Relaxed structures: In6GaAs7

The amount of Ge in In6GaAs7 was varied, by putting it in place of one As atom (site 4 of 7) in cells of 42 and 14 atoms. In each cell the atoms and the lattice relaxed.

In6GaAs7 (R3m), relaxed in BEEF-vdW (VASP):
{"group": "R3m", "cell": {"a": 4.366, "c": 74.789}, "sites": [["As", "3a", 0, 0, 0.145], ["As", "3a", 0, 0, 0.285], ["As", "3a", 0, 0, 0.4299], ["As", "3a", 0, 0, 0.57], ["As", "3a", 0, 0, 0.7149], ["As", "3a", 0, 0, 0.8551], ["As", "3a", 0, 0, 0], ["Ga", "3a", 0, 0, 0.8216], ["In", "3a", 0, 0, 0.1089], ["In", "3a", 0, 0, 0.249], ["In", "3a", 0, 0, 0.3939], ["In", "3a", 0, 0, 0.534], ["In", "3a", 0, 0, 0.6789], ["In", "3a", 0, 0, 0.9639]]}

In6GaAs7 (R3m), relaxed in r2SCAN+D3(BJ) (our DFT code):
{"group": "R3m", "cell": {"a": 4.258, "c": 73.002}, "sites": [["As", "3a", 0, 0, 0.0001], ["As", "3a", 0, 0, 0.145], ["As", "3a", 0, 0, 0.2851], ["As", "3a", 0, 0, 0.43], ["As", "3a", 0, 0, 0.5701], ["As", "3a", 0, 0, 0.7151], ["As", "3a", 0, 0, 0.8549], ["Ga", "3a", 0, 0, 0.1785], ["In", "3a", 0, 0, 0.0361], ["In", "3a", 0, 0, 0.3211], ["In", "3a", 0, 0, 0.466], ["In", "3a", 0, 0, 0.6061], ["In", "3a", 0, 0, 0.751], ["In", "3a", 0, 0, 0.8911]]}

In6GaAs7 (R3m), relaxed in HSE06 (our DFT code):
{"group": "R3m", "cell": {"a": 4.277, "c": 73.413}, "sites": [["As", "3a", 0, 0, 0.1449], ["As", "3a", 0, 0, 0.285], ["As", "3a", 0, 0, 0.4298], ["As", "3a", 0, 0, 0.57], ["As", "3a", 0, 0, 0.7149], ["As", "3a", 0, 0, 0.8552], ["As", "3a", 0, 0, 0.9999], ["Ga", "3a", 0, 0, 0.8216], ["In", "3a", 0, 0, 0.1088], ["In", "3a", 0, 0, 0.249], ["In", "3a", 0, 0, 0.3938], ["In", "3a", 0, 0, 0.5341], ["In", "3a", 0, 0, 0.6789], ["In", "3a", 0, 0, 0.964]]}

Ge substituting for As (site 4 of 7) in In6GaAs7 (R3m), 4.76% Ge, relaxed in r2SCAN (our DFT code):
42
Lattice="-0.0019 -7.4058 0.0093 -6.4164 -3.7045 0.0185 -2.0861 -1.2044 -24.4454" pbc="T T T"
As -6.367 -8.614 -24.424
As -2.091 -8.611 -24.433
As -4.23 -4.91 -24.429
In -6.371 -8.616 -21.784
In -2.095 -8.613 -21.793
In -4.235 -4.913 -21.789
As -4.232 -7.38 -20.883
As -6.37 -3.677 -20.883
As -2.091 -3.676 -20.9
In -2.095 -3.678 -18.257
In -4.235 -7.382 -18.238
In -6.373 -3.679 -18.238
As -6.373 -6.148 -17.336
As -2.095 -6.142 -17.347
As -4.229 -2.446 -17.347
In -6.389 -6.157 -14.685
In -2.103 -6.138 -14.698
In -4.229 -2.454 -14.698
As -6.365 -8.626 -13.785
As -2.101 -8.603 -13.795
As -4.248 -4.921 -13.787
Ga -6.427 -8.607 -11.303
Ga -4.227 -4.909 -11.301
Ga -2.113 -1.26 -11.322
As -6.392 -11.094 -10.638
As -4.252 -7.393 -10.648
Ge -2.11 -3.686 -10.64
In -6.405 -11.1 -7.989
In -4.264 -7.401 -7.998
In -2.133 -3.7 -8.019
As -4.266 -9.866 -7.056
As -6.402 -6.165 -7.066
As -2.125 -6.165 -7.065
In -4.285 -9.872 -4.429
In -6.413 -6.171 -4.436
In -2.14 -6.179 -4.438
As -6.421 -8.637 -3.513
As -4.273 -4.935 -3.525
As -2.136 -1.24 -3.532
In -6.424 -8.643 -0.879
In -4.284 -4.942 -0.888
In -2.143 -1.24 -0.897

Ge substituting for As (site 4 of 7) in In6GaAs7 (R3m), 4.76% Ge, relaxed in PBEsol (our DFT code):
42
Lattice="-0.0022 -7.3907 0.0125 -6.4039 -3.6973 0.0251 -2.0627 -1.1911 -24.3381" pbc="T T T"
As -4.202 -4.889 -24.322
In -6.342 -8.59 -21.681
In -2.075 -8.586 -21.693
In -4.21 -4.894 -21.689
As -4.206 -7.356 -20.788
As -6.34 -3.66 -20.788
As -2.07 -3.658 -20.809
In -4.213 -7.36 -18.151
In -6.347 -3.664 -18.151
In -2.077 -3.663 -18.174
As -6.346 -6.127 -17.252
As -2.077 -6.121 -17.268
As -4.206 -2.433 -17.268
In -6.368 -6.14 -14.611
In -2.088 -6.117 -14.629
In -4.209 -2.445 -14.629
As -6.341 -8.604 -13.711
As -2.087 -8.578 -13.724
As -4.228 -4.905 -13.714
Ga -2.101 -1.246 -11.256
Ga -6.4 -8.589 -11.231
Ga -4.216 -4.898 -11.229
As -6.372 -11.067 -10.588
As -4.235 -7.374 -10.6
Ge -2.097 -3.674 -10.6
In -4.249 -7.383 -7.96
In -2.124 -3.69 -7.978
In -6.387 -11.074 -7.947
As -4.251 -9.843 -7.024
As -6.384 -6.149 -7.038
As -2.115 -6.148 -7.037
In -4.274 -9.851 -4.402
In -6.398 -6.157 -4.412
In -2.133 -6.164 -4.415
As -6.405 -8.617 -3.495
As -4.262 -4.924 -3.51
As -2.128 -1.236 -3.52
In -6.411 -8.625 -0.866
In -4.276 -4.932 -0.879
In -2.138 -1.237 -0.891
As -4.272 -7.394 0.024
As -0.004 -7.391 0.012

Ge substituting for As (site 4 of 7) in In6GaAs7 (R3m), 4.76% Ge, relaxed in BEEF-vdW (VASP):
42
Lattice="-0.0017 -7.5756 0.0113 -6.5632 -3.7893 0.0226 -2.1231 -1.2258 -24.9478" pbc="T T T"
In -6.51 -8.81 -22.229
In -2.137 -8.807 -22.24
In -4.325 -5.022 -22.237
As -4.322 -7.545 -21.318
As -6.509 -3.757 -21.318
As -2.132 -3.756 -21.336
In -4.324 -7.547 -18.617
In -6.511 -3.759 -18.617
In -2.135 -3.758 -18.636
As -6.51 -6.283 -17.698
As -2.135 -6.278 -17.713
As -4.318 -2.497 -17.713
In -6.532 -6.296 -14.991
In -2.148 -6.273 -15.007
In -4.32 -2.511 -15.007
As -6.505 -8.822 -14.07
As -2.145 -8.796 -14.081
As -4.34 -5.03 -14.068
Ga -2.151 -1.274 -11.553
Ga -6.555 -8.802 -11.53
Ga -4.315 -5.016 -11.521
As -4.338 -7.556 -10.857
Ge -2.141 -3.761 -10.851
As -6.527 -11.341 -10.846
In -2.174 -3.78 -8.159
In -6.544 -11.349 -8.138
In -4.352 -7.566 -8.149
As -4.358 -10.088 -7.192
As -6.539 -6.3 -7.204
As -2.167 -6.304 -7.203
In -4.384 -10.099 -4.505
In -6.561 -6.313 -4.513
In -2.19 -6.321 -4.516
As -6.569 -8.835 -3.581
As -4.372 -5.049 -3.594
As -2.186 -1.269 -3.603
In -6.575 -8.843 -0.888
In -4.387 -5.058 -0.898
In -2.196 -1.271 -0.91
As -4.383 -7.582 0.021
As -0.01 -7.579 0.01
As -2.197 -3.793 0.013

Ge substituting for As (site 4 of 7) in In6GaAs7 (R3m), 4.76% Ge, relaxed in r2SCAN+D3(BJ) (our DFT code):
42
Lattice="-0.0018 -7.3694 0.0098 -6.3848 -3.6862 0.0196 -2.0724 -1.1965 -24.3288" pbc="T T T"
As -6.331 -8.569 -24.306
As -2.076 -8.566 -24.316
As -4.205 -4.884 -24.311
In -6.336 -8.572 -21.679
In -2.082 -8.568 -21.689
In -4.211 -4.887 -21.685
As -4.207 -7.342 -20.781
As -6.335 -3.657 -20.781
As -2.077 -3.656 -20.799
In -2.083 -3.659 -18.169
In -4.212 -7.345 -18.149
In -6.34 -3.66 -18.149
As -2.083 -6.11 -17.262
As -4.206 -2.432 -17.262
As -6.339 -6.116 -17.249
In -6.358 -6.127 -14.612
In -2.092 -6.106 -14.626
In -4.207 -2.442 -14.626
As -6.332 -8.584 -13.715
As -2.09 -8.559 -13.725
As -4.226 -4.896 -13.717
Ga -2.103 -1.252 -11.264
Ga -6.393 -8.565 -11.245
Ga -4.206 -4.884 -11.243
As -6.36 -11.039 -10.589
As -4.23 -7.356 -10.599
Ge -2.098 -3.668 -10.593
In -6.372 -11.045 -7.953
In -4.241 -7.364 -7.963
In -2.121 -3.681 -7.984
As -4.243 -9.817 -7.023
As -6.37 -6.134 -7.034
As -2.113 -6.133 -7.033
In -4.263 -9.822 -4.408
In -6.38 -6.14 -4.416
In -2.128 -6.148 -4.418
As -6.388 -8.593 -3.495
As -4.25 -4.91 -3.508
As -2.124 -1.233 -3.515
In -6.391 -8.599 -0.874
In -4.262 -4.917 -0.884
In -2.131 -1.233 -0.893

Ge substituting for As (site 4 of 7) in In6GaAs7 (R3m), 4.76% Ge, relaxed in HSE06 (our DFT code):
42
Lattice="-0.0026 -7.4091 0.0054 -6.4204 -3.7068 0.0108 -2.1094 -1.2179 -24.483" pbc="T T T"
As -6.393 -8.63 -24.47
As -4.254 -4.925 -24.471
As -2.112 -1.219 -24.48
In -6.393 -8.631 -21.827
In -2.115 -8.627 -21.833
In -4.254 -4.925 -21.829
As -4.253 -7.395 -20.922
As -6.392 -3.69 -20.922
As -2.111 -3.688 -20.934
In -4.254 -7.395 -18.275
In -6.393 -3.69 -18.275
In -2.112 -3.689 -18.29
As -6.394 -6.161 -17.373
As -2.113 -6.155 -17.379
As -4.249 -2.457 -17.379
In -6.404 -6.167 -14.721
In -2.116 -6.147 -14.728
In -4.243 -2.463 -14.728
As -6.383 -8.638 -13.819
As -2.116 -8.615 -13.825
As -4.264 -4.931 -13.819
Ga -6.434 -8.62 -11.327
Ga -4.244 -4.919 -11.323
Ga -2.124 -1.259 -11.338
As -6.41 -11.106 -10.657
As -4.267 -7.404 -10.663
Ge -2.125 -3.696 -10.651
In -6.42 -11.112 -8.008
In -4.277 -7.41 -8.013
In -2.142 -3.706 -8.021
As -4.282 -9.877 -7.073
As -6.415 -6.173 -7.08
As -2.138 -6.176 -7.079
In -4.291 -9.879 -4.444
In -6.419 -6.175 -4.45
In -2.145 -6.183 -4.45
As -6.429 -8.644 -3.529
As -4.279 -4.94 -3.534
As -2.141 -1.243 -3.539
In -6.426 -8.647 -0.891
In -4.284 -4.943 -0.897
In -2.143 -1.239 -0.902

Ge substituting for As (site 4 of 7) in In6GaAs7 (R3m), 14.3% Ge, relaxed in r2SCAN (our DFT code) (doubtful: the k-mesh, or the interpolation on it, may be too coarse):
14
Lattice="-2.1435 -3.7133 -0.0001 2.1438 -3.7135 0.0001 -2.1422 1.2377 24.4004" pbc="T T T"
In -2.143 -3.714 2.641
As 0 -2.476 3.537
In 0 -2.475 6.183
As 0 -4.951 7.081
In 0 -4.95 9.732
As -2.143 -3.712 10.646
Ga -2.143 -3.715 13.138
Ge 0 -2.474 13.723
In 0.002 -2.476 16.395
As -2.142 -1.238 17.319
In -2.142 -1.238 19.957
As -2.142 -3.714 20.855
In -2.142 -3.714 23.499
As -2.142 1.237 24.397

Ge substituting for As (site 4 of 7) in In6GaAs7 (R3m), 14.3% Ge, relaxed in PBEsol (our DFT code) (doubtful: the k-mesh, or the interpolation on it, may be too coarse):
14
Lattice="-2.1373 -3.7019 0.0003 2.1375 -3.7021 0.0006 -2.136 1.231 24.2857" pbc="T T T"
In -2.137 -3.703 2.629
As 0 -2.469 3.52
In -0.001 -2.468 6.157
As -0.001 -4.936 7.051
In -0.001 -4.936 9.691
As -2.138 -3.701 10.609
Ga -2.137 -3.703 13.094
Ge 0 -2.469 13.651
In 0.002 -2.47 16.313
As -2.135 -1.236 17.229
In -2.135 -1.238 19.859
As -2.135 -3.706 20.752
In -2.135 -3.706 23.387
As -2.135 1.23 24.279

Ge substituting for As (site 4 of 7) in In6GaAs7 (R3m), 14.3% Ge, relaxed in r2SCAN+D3(BJ) (our DFT code) (doubtful: the k-mesh, or the interpolation on it, may be too coarse):
14
Lattice="-2.1339 -3.6954 0.0002 2.1334 -3.6951 -0.0001 -2.1352 1.2311 24.2818" pbc="T T T"
In -2.134 -3.695 2.628
As 0 -2.463 3.521
In -0.001 -2.464 6.154
As -0.001 -4.927 7.048
In -0.001 -4.928 9.687
As -2.135 -3.696 10.598
Ga -2.135 -3.694 13.079
Ge 0 -2.465 13.657
In -0.002 -2.464 16.311
As -2.135 -1.232 17.232
In -2.135 -1.233 19.857
As -2.135 -3.696 20.753
In -2.135 -3.696 23.383
As -2.135 1.231 24.278
